Relaxed structures: MgF2

Films of MgF2 with (110) faces were cut to different thicknesses. Each has the bulk's composition, and bare surfaces. The in-plane lattice was held at the bulk's, and all atoms relaxed.

The (110) surface of MgF2 (P42/mnm), 6.5 Å film, relaxed in PBEsol (VASP):
12
Lattice="6.5413 0 0 0 3.0551 0 0 0 18.8446" pbc="T T F"
F 0 0 6.37
Mg 0 1.528 7.484
F 2.037 1.528 7.708
F 4.504 1.528 7.708
Mg 3.271 0 8.005
F 0 0 8.927
F 3.271 0 9.917
Mg 0 0 10.839
F 1.234 1.528 11.137
F 5.307 1.528 11.137
Mg 3.271 1.528 11.361
F 3.271 0 12.475

The (110) surface of MgF2 (P42/mnm), 6.5 Å film, relaxed in PBE (SIESTA):
12
Lattice="6.6737 0 0 0 3.1345 0 0 0 18.8446" pbc="T T F"
F 0 0 6.333
Mg 0 1.567 7.452
F 2.085 1.567 7.679
F 4.589 1.567 7.679
Mg 3.337 0 7.976
F 0 0 8.916
F 3.337 0 9.929
Mg 0 0 10.868
F 1.252 1.567 11.165
F 5.422 1.567 11.165
Mg 3.337 1.567 11.392
F 3.337 0 12.512

The (110) surface of MgF2 (P42/mnm), 9.8 Å film, relaxed in PBEsol (VASP):
18
Lattice="6.5413 0 0 0 3.0551 0 0 0 22.1153" pbc="T T F"
F 0 0 6.499
Mg 0 1.528 7.632
F 2.044 1.528 7.657
F 4.498 1.528 7.657
Mg 3.271 0 7.854
F 0 0 9.059
F 3.271 0 9.779
Mg 0 0 11.058
F 1.303 1.528 11.058
Mg 3.271 1.528 11.058
F 5.239 1.528 11.058
F 3.271 0 12.337
F 0 0 13.056
Mg 3.271 0 14.261
Mg 0 1.528 14.483
F 2.044 1.528 14.458
F 4.498 1.528 14.458
F 0 0 15.616

The (110) surface of MgF2 (P42/mnm), 9.8 Å film, relaxed in PBE (SIESTA):
18
Lattice="6.6737 0 0 0 3.1345 0 0 0 22.1153" pbc="T T F"
F 0 0 6.434
Mg 0 1.567 7.572
F 2.093 1.567 7.592
F 4.58 1.567 7.592
Mg 3.337 0 7.792
F 0 0 9.018
F 3.337 0 9.762
Mg 0 0 11.058
F 1.324 1.567 11.058
Mg 3.337 1.567 11.058
F 5.35 1.567 11.058
F 3.337 0 12.354
F 0 0 13.097
Mg 3.337 0 14.323
Mg 0 1.567 14.543
F 2.093 1.567 14.523
F 4.58 1.567 14.523
F 0 0 15.681

The (110) surface of MgF2 (P42/mnm), 13.1 Å film, relaxed in PBEsol (VASP):
24
Lattice="6.5413 0 0 0 3.0551 0 0 0 25.3859" pbc="T T F"
F 0 0 6.439
Mg 0 1.528 7.566
F 2.042 1.528 7.679
F 4.499 1.528 7.679
Mg 3.271 0 7.915
F 0 0 8.993
F 3.271 0 9.841
Mg 0 0 10.955
F 1.294 1.528 11.034
F 5.247 1.528 11.034
Mg 3.271 1.528 11.155
F 3.271 0 12.418
F 0 0 12.968
Mg 0 1.528 14.231
Mg 3.271 0 14.431
F 1.977 1.528 14.352
F 4.564 1.528 14.352
F 0 0 15.545
F 3.271 0 16.393
Mg 0 0 17.471
F 1.228 1.528 17.707
F 5.313 1.528 17.707
Mg 3.271 1.528 17.82
F 3.271 0 18.947

The (110) surface of MgF2 (P42/mnm), 13.1 Å film, relaxed in PBE (SIESTA):
24
Lattice="6.6737 0 0 0 3.1345 0 0 0 25.3859" pbc="T T F"
F 0 0 6.34
Mg 0 1.567 7.474
F 2.092 1.567 7.588
F 4.582 1.567 7.588
Mg 3.337 0 7.826
F 0 0 8.921
F 3.337 0 9.797
Mg 0 0 10.922
F 1.314 1.567 11.002
F 5.36 1.567 11.002
Mg 3.337 1.567 11.129
F 3.337 0 12.408
F 0 0 12.978
Mg 0 1.567 14.256
F 2.023 1.567 14.384
F 4.65 1.567 14.384
Mg 3.337 0 14.464
F 0 0 15.588
F 3.337 0 16.465
Mg 0 0 17.56
F 1.245 1.567 17.798
F 5.429 1.567 17.798
Mg 3.337 1.567 17.912
F 3.337 0 19.045
